Relaxed structures: Ti3GeO8

One point defect at a time was put into Ti3GeO8: O vacancy (site 3 of 4); Ti vacancy (site 1 of 3); O interstitial. The perfect cell has 24 atoms. Its lattice was held, and the atoms relaxed.

Ti3GeO8 (P2), relaxed in HSE06:
{"group": "P2", "cell": {"a": 4.49, "b": 5.429, "c": 4.85, "beta": 90.4}, "sites": [["Ge", "1b", 0, 0.1625, 0.5], ["O", "2e", 0.2248, 0.1215, 0.1785], ["O", "2e", 0.2264, 0.8917, 0.6689], ["O", "2e", 0.2631, 0.3832, 0.6666], ["O", "2e", 0.2764, 0.6182, 0.1673], ["Ti", "1a", 0, 0.8244, 0], ["Ti", "1c", 0.5, 0.32, 0], ["Ti", "1d", 0.5, 0.664, 0.5]]}

A neutral O vacancy (site 3 of 4) in Ti3GeO8 (P2), 24-atom cell, relaxed in HSE06:
23
Lattice="-4.4726 0 -4.8346 4.5064 0 -4.8659 4.4895 -5.4292 -0.0156" pbc="T T T"
O 1.247 -2.115 -8.864
O 3.359 -3.365 -8.071
O -0.963 -0.626 -8.059
Ge 4.545 -4.565 -7.268
Ti 2.313 -1.79 -7.345
O 1.187 -3.37 -6.503
O 1.071 -0.613 -6.455
O 3.533 -4.772 -5.706
O -1.159 -2.101 -5.663
O 3.279 -2.125 -5.643
Ti 2.126 -3.701 -5.045
Ti 4.452 -0.93 -4.87
Ti 6.763 -3.721 -4.837
Ti 0.096 -0.966 -4.82
O 1.055 -4.771 -3.963
O 5.532 -4.809 -4.015
O 1.336 -2.126 -4.014
O -0.997 -0.632 -3.259
Ge 4.16 -4.197 -2.64
Ti 2.176 -1.711 -2.306
O 1.276 -3.377 -1.652
O 1.088 -0.624 -1.499
O 3.483 -4.803 -0.849

A neutral O vacancy (site 3 of 4) in Ti3GeO8 (P2), 24-atom cell, relaxed in PBEsol:
23
Lattice="-4.4846 0 -4.8437 4.5167 0 -4.8733 4.5007 -5.4418 -0.0148" pbc="T T T"
O 1.242 -2.121 -8.881
O 3.37 -3.364 -8.085
O -0.97 -0.629 -8.073
Ti 2.312 -1.801 -7.355
Ge 4.557 -4.574 -7.276
O 1.185 -3.367 -6.521
O 1.074 -0.617 -6.463
O 3.539 -4.786 -5.706
O -1.16 -2.109 -5.681
O 3.285 -2.137 -5.65
Ti 2.129 -3.714 -5.057
Ti 4.463 -0.938 -4.882
Ti 6.781 -3.728 -4.843
Ti 0.103 -0.982 -4.82
O 1.06 -4.782 -3.97
O 5.55 -4.828 -4.026
O 1.347 -2.139 -4.012
O -1.007 -0.631 -3.274
Ge 4.166 -4.214 -2.647
Ti 2.182 -1.706 -2.306
O 1.281 -3.374 -1.655
O 1.087 -0.596 -1.502
O 3.485 -4.818 -0.844

A neutral O vacancy (site 3 of 4) in Ti3GeO8 (P2), 24-atom cell, relaxed in r2SCAN:
23
Lattice="-4.4836 0 -4.8491 4.5192 0 -4.8821 4.5014 -5.4489 -0.0165" pbc="T T T"
O 1.25 -2.121 -8.895
O 3.378 -3.376 -8.096
O -0.966 -0.623 -8.083
Ti 2.319 -1.798 -7.366
Ge 4.559 -4.581 -7.291
O 1.181 -3.382 -6.531
O 5.79 -3.387 -6.538
O 1.077 -0.611 -6.475
O 3.543 -4.791 -5.728
O -1.159 -2.11 -5.681
O 3.288 -2.137 -5.661
Ti 2.13 -3.723 -5.064
Ti 6.784 -3.737 -4.853
Ti 4.468 -0.937 -4.89
Ti 0.099 -0.974 -4.831
O 1.059 -4.789 -3.971
O 5.547 -4.826 -4.02
O 1.342 -2.138 -4.025
O -1.001 -0.626 -3.268
Ge 4.172 -4.214 -2.651
Ti 2.185 -1.717 -2.316
O 1.096 -0.614 -1.503
O 3.492 -4.82 -0.86

A neutral Ti vacancy (site 1 of 3) in Ti3GeO8 (P2), 24-atom cell, spin-polarized, relaxed in HSE06:
23
Lattice="-4.4726 0 -4.8346 4.5064 0 -4.8659 4.4895 -5.4292 -0.0156" pbc="T T T"
O 1.28 -2.012 -8.927
O 3.198 -3.388 -7.974
Ge 4.464 -4.55 -7.262
Ti 2.27 -1.75 -7.283
O 1.342 -3.388 -6.592
O 0.966 -0.617 -6.552
O 5.58 -3.408 -6.455
O 3.423 -4.809 -5.703
O 3.261 -2.012 -5.64
O -1.045 -2.206 -5.401
Ti 6.653 -3.623 -5.08
Ti 0.017 -0.861 -4.85
Ti 4.506 -0.922 -4.866
Ti 2.36 -3.623 -4.652
O 1.079 -2.206 -4.299
O 5.589 -4.809 -4.029
O 1.004 -4.749 -3.972
O 3.432 -3.408 -3.276
O 3.434 -0.534 -3.247
O -0.932 -0.617 -3.148
Ge 4.549 -4.55 -2.47
O 1.073 -0.534 -1.618
O 3.502 -4.749 -0.894

A neutral Ti vacancy (site 1 of 3) in Ti3GeO8 (P2), 24-atom cell, spin-polarized, relaxed in PBEsol:
23
Lattice="-4.4846 0 -4.8437 4.5167 0 -4.8733 4.5007 -5.4418 -0.0148" pbc="T T T"
O 1.268 -2.054 -8.914
O 3.245 -3.357 -8.068
Ge 4.406 -4.604 -7.322
Ti 2.274 -1.794 -7.295
O 5.548 -3.463 -6.474
O 1.304 -3.357 -6.523
O 0.973 -0.632 -6.546
O 3.427 -4.826 -5.716
O 3.281 -2.054 -5.676
O -1.153 -2.159 -5.484
Ti 6.682 -3.573 -5.094
Ti 0.016 -0.932 -4.859
Ti 4.517 -0.92 -4.873
Ti 2.352 -3.573 -4.652
O 1.185 -2.159 -4.233
O 5.606 -4.826 -4.03
O 1.026 -4.74 -3.981
O 3.486 -3.463 -3.272
O 3.453 -0.503 -3.349
O -0.941 -0.632 -3.171
Ge 4.627 -4.604 -2.424
O 1.064 -0.503 -1.524
O 3.491 -4.74 -0.892

A neutral Ti vacancy (site 1 of 3) in Ti3GeO8 (P2), 24-atom cell, spin-polarized, relaxed in r2SCAN:
23
Lattice="-4.4836 0 -4.8491 4.5192 0 -4.8821 4.5014 -5.4489 -0.0165" pbc="T T T"
O 1.278 -2.035 -8.946
O 3.242 -3.387 -8.037
Ge 4.467 -4.573 -7.305
Ti 2.277 -1.782 -7.307
O 1.312 -3.387 -6.576
O 0.968 -0.62 -6.576
O 5.586 -3.426 -6.492
O 3.435 -4.828 -5.732
O 3.276 -2.035 -5.668
O -1.085 -2.196 -5.436
Ti 6.672 -3.632 -5.103
Ti 0.018 -0.875 -4.866
Ti 4.519 -0.93 -4.882
Ti 2.366 -3.632 -4.661
O 1.121 -2.196 -4.295
O 1.021 -4.766 -3.985
O 5.604 -4.828 -4.032
O 3.453 -3.426 -3.272
O 3.446 -0.52 -3.28
O -0.933 -0.62 -3.155
Ge 4.572 -4.573 -2.459
O 1.073 -0.52 -1.602
O 3.499 -4.766 -0.897

A neutral O interstitial in Ti3GeO8 (P2), 24-atom cell, relaxed in HSE06:
25
Lattice="-4.4726 0 -4.8346 4.5064 0 -4.8659 4.4895 -5.4292 -0.0156" pbc="T T T"
O 1.259 -2.122 -8.787
O 3.386 -3.301 -8.031
O -0.965 -0.567 -8.042
Ti 2.338 -1.762 -7.271
Ge 4.576 -4.48 -7.216
O 1.225 -3.415 -6.468
O 5.773 -3.285 -6.419
O 1.095 -0.571 -6.432
O -2.814 -0.525 -5.802
O 3.661 -4.676 -5.665
O -1.045 -2.165 -5.628
O 3.258 -2.077 -5.627
Ti 2.223 -3.721 -4.918
Ti 6.829 -3.68 -4.794
Ti 0.091 -0.959 -4.848
Ti 4.511 -0.949 -4.763
O 5.555 -4.74 -3.975
O 1.3 -2.089 -4.044
O 1.006 -4.716 -3.885
O -1.09 -0.517 -3.328
O 3.309 -3.278 -3.245
Ge 4.424 -4.442 -2.501
Ti 2.304 -1.859 -2.384
O 0.684 -0.716 -1.943
O 3.521 -4.775 -0.863

A neutral O interstitial in Ti3GeO8 (P2), 24-atom cell, relaxed in PBEsol:
25
Lattice="-4.4846 0 -4.8437 4.5167 0 -4.8733 4.5007 -5.4418 -0.0148" pbc="T T T"
O 1.258 -2.13 -8.81
O -0.971 -0.562 -8.057
O 3.398 -3.301 -8.045
Ti 2.344 -1.777 -7.278
Ge 4.585 -4.497 -7.226
O 1.222 -3.409 -6.484
O 5.783 -3.288 -6.426
O 1.101 -0.573 -6.437
O -2.801 -0.503 -5.819
O 3.675 -4.688 -5.657
O -1.049 -2.173 -5.641
O 3.259 -2.088 -5.632
Ti 2.226 -3.736 -4.932
Ti 0.091 -0.97 -4.854
Ti 6.844 -3.69 -4.804
Ti 4.532 -0.954 -4.777
O 5.575 -4.758 -3.977
O 1.301 -2.099 -4.046
O 1.013 -4.734 -3.896
O 3.314 -3.274 -3.26
O -1.096 -0.517 -3.335
Ge 4.427 -4.446 -2.51
Ti 2.308 -1.86 -2.39
O 0.665 -0.727 -1.934
O 3.526 -4.784 -0.861

A neutral O interstitial in Ti3GeO8 (P2), 24-atom cell, relaxed in r2SCAN:
25
Lattice="-4.4836 0 -4.8491 4.5192 0 -4.8821 4.5014 -5.4489 -0.0165" pbc="T T T"
O 1.26 -2.131 -8.82
O 3.404 -3.311 -8.055
O -0.97 -0.561 -8.065
Ti 2.347 -1.773 -7.291
Ge 4.589 -4.498 -7.239
O 1.221 -3.425 -6.493
O 1.102 -0.569 -6.453
O 5.784 -3.297 -6.442
O -2.805 -0.51 -5.821
O 3.678 -4.691 -5.682
O -1.046 -2.175 -5.646
O 3.265 -2.089 -5.642
Ti 2.228 -3.745 -4.938
Ti 0.094 -0.965 -4.863
Ti 6.847 -3.697 -4.812
Ti 4.529 -0.954 -4.782
O 1.302 -2.1 -4.056
O 5.573 -4.76 -3.981
O 1.01 -4.735 -3.893
O 3.323 -3.289 -3.257
O -1.096 -0.513 -3.339
Ge 4.433 -4.459 -2.511
Ti 2.313 -1.866 -2.395
O 0.673 -0.722 -1.946
O 3.527 -4.791 -0.87
